Relaxed structures: NbWMo2S8

In NbWMo2S8, one Mo atom in 4 (site 1 of 2) was replaced by V or Sb. All runs used one cell of 24 atoms, in which the atoms and the lattice relaxed.

NbWMo2S8 (Pmm2), relaxed in rev-vdW-DF2 (VASP):
{"group": "Pmm2", "cell": {"a": 3.212, "b": 12.177, "c": 5.565}, "sites": [["Mo", "1c", 0.5, 0, 0.1646], ["Mo", "1d", 0.5, 0.5, 0.8323], ["Nb", "1a", 0, 0, 0.6696], ["S", "2g", 0, 0.128, 0.3289], ["S", "2g", 0, 0.3722, 0.6663], ["S", "2h", 0.5, 0.1303, 0.8376], ["S", "2h", 0.5, 0.3723, 0.1669], ["W", "1b", 0, 0.5, 0.3343]]}

V substituting for Mo (site 1 of 2) in NbWMo2S8 (Pmm2), 1 in 4, relaxed in rev-vdW-DF2 (VASP):
{"group": "Amm2", "cell": {"a": 12.159, "b": 6.42, "c": 11.111}, "sites": [["Mo", "2a", 0, 0, 0.0828], ["Mo", "2b", 0.5, 0, 0.4162], ["Mo", "2b", 0.5, 0, 0.9162], ["Nb", "4d", 0, 0.2462, 0.3354], ["S", "4c", 0.1301, 0, 0.9187], ["S", "4c", 0.1303, 0, 0.4219], ["S", "4c", 0.372, 0, 0.0836], ["S", "4c", 0.3721, 0, 0.5835], ["S", "8f", 0.1255, 0.2443, 0.663], ["S", "8f", 0.3719, 0.25, 0.3332], ["V", "2a", 0, 0, 0.5795], ["W", "4e", 0.5, 0.25, 0.6672]]}

Sb substituting for Mo (site 1 of 2) in NbWMo2S8 (Pmm2), 1 in 4, relaxed in rev-vdW-DF2 (VASP):
{"group": "Amm2", "cell": {"a": 12.247, "b": 6.568, "c": 11.302}, "sites": [["Mo", "2a", 0, 0, 0.9139], ["Mo", "2b", 0.5, 0, 0.0836], ["Mo", "2b", 0.5, 0, 0.5836], ["Nb", "4d", 0, 0.2435, 0.669], ["S", "4c", 0.1261, 0, 0.0807], ["S", "4c", 0.135, 0, 0.5934], ["S", "4c", 0.3745, 0, 0.4158], ["S", "4c", 0.3746, 0, 0.9159], ["S", "8f", 0.132, 0.2313, 0.8299], ["S", "8f", 0.3744, 0.2498, 0.1665], ["Sb", "2a", 0, 0, 0.4187], ["W", "4e", 0.5, 0.25, 0.8324]]}
